CaBiF6 (C2/m)

The starting structure is a calculated one from the Alexandria database (agm003764418).

We optimised the atoms and lattice with plane-wave r2SCAN+D3(BJ) in VASP, keeping the symmetry. We then ran RPA@r2SCAN (VASP) on the result. For comparison we relaxed it with rev-vdW-DF2 (VASP).

Computing times, on virtual CPUs of a shared Intel Xeon server
Method | k-points | One run
r2SCAN+D3(BJ) (VASP) | 8×8×6 | not given
r2SCAN+D3(BJ) (GPAW) | 8×8×6 | 5.1 min on 8 CPUs
rev-vdW-DF2 (VASP) | 8×8×6 | not given
MS-PBEl (VASP) | 8×8×6 | not given
r2SCAN+D4 (VASP) | 8×8×6 | not given
RPA@r2SCAN (VASP) | n/a | not given
One run is the wall time to compute the 8-atom cell from scratch, at fixed geometry with those k-points, plus any analysis of its bands, orbitals and charges, which differs between methods. The RPA's time for a cell covers about twenty starts of its program, on the primitive cell and several k-meshes, which count as one run.

A machine-learned potential finds that this structure, once disturbed, distorts and gains at least 59 meV per atom. The RPA's numerical error is about 5 meV per atom in a crystal with a clear gap and 15 in one without, or at times three times that, so it doesn't resolve smaller differences. The density of states is a broadened average over interpolated bands, and can be 20% or more from the value at the Fermi level itself.

data_CaBiF6
_symmetry_space_group_name_H-M 'C2/m'
_symmetry_Int_Tables_number 12
_cell_length_a 5.599
_cell_length_b 8.16
_cell_length_c 5.57
_cell_angle_alpha 90
_cell_angle_beta 100.69
_cell_angle_gamma 90
loop_
_atom_site_label
_atom_site_fract_x
_atom_site_fract_y
_atom_site_fract_z
F1 0.2185 0 0.7082
F2 0.2877 0.1651 0.2437
Ca1 0 0 0
Bi1 0 0.5 0.5

Method | Formation energy (eV/atom) | Volume per atom (Å³) | Density of states at E_F (states/eV per atom)
r2SCAN+D3(BJ) | −2.880 | 15.63 | 0.57
rev-vdW-DF2 | −2.775 | 16.26 | 0.58
RPA@r2SCAN | −2.695 | n/a | n/a

It has no band gap in r2SCAN+D3(BJ), and the states at the Fermi level are mainly F p and Bi s. Local-orbital LDA in the program SIESTA disagrees on the volume per atom, giving 13.89 Å³. The hybrid HSE06+D3(BJ) in the program VASP has no result, as it failed a test of convergence. The hybrid MN12-SX in the program VASP has no result, as it failed a test of convergence.